Au4Ag (R-3m)

The starting structure is that of Au (Fm-3m), with 1/5 of the Au replaced by Ag in one ordered arrangement.

The geometry is from PBEsol (420 eV cutoff) under symmetry constraints. Values from the machine-learned potential MACE-MPA-0 follow a separate relaxation.

Computing times, on virtual CPUs of a shared Intel Xeon (Granite Rapids) server
Method | k-points | One run
PBEsol | 14×14×14 | 2.1 min on 2 CPUs
MACE-MPA-0 | n/a | under 1 s on 1 CPU
One run is the wall time to compute the 5-atom cell from scratch, at fixed geometry with those k-points, plus any analysis of its bands, orbitals and charges, which differs between methods.

The density of states is a broadened average over interpolated bands, and can be 20% or more from the value at the Fermi level itself. PBEsol: This metal's shear constants change too much with the k-mesh or smearing to give.

Property | PBEsol | MACE-MPA-0
Formation energy (eV/atom) | −0.020 | −0.019
Volume per atom (Å³) | 16.93 | 18.03
Bulk modulus (GPa) | 164 | 122
Density of states at E_F (states/eV per atom) | 0.27 | n/a
Highest phonon at Γ (cm⁻¹) | 167 | 141

It has no band gap in PBEsol.

A sample of this composition has been made, with a cell that fits Fm-3m (McKeehan, 1922).

At 0 K, PBEsol finds no imaginary vibration at the zone centre.

The crystal is trigonal, R-3m (No. 166, hexagonal axes), with a = 2.887 Å, c = 35.179 Å. Its sites are Ag 3b (0, 0, 1/2); Au 6c (0, 0, 0.2999), 6c (0, 0, 0.1007).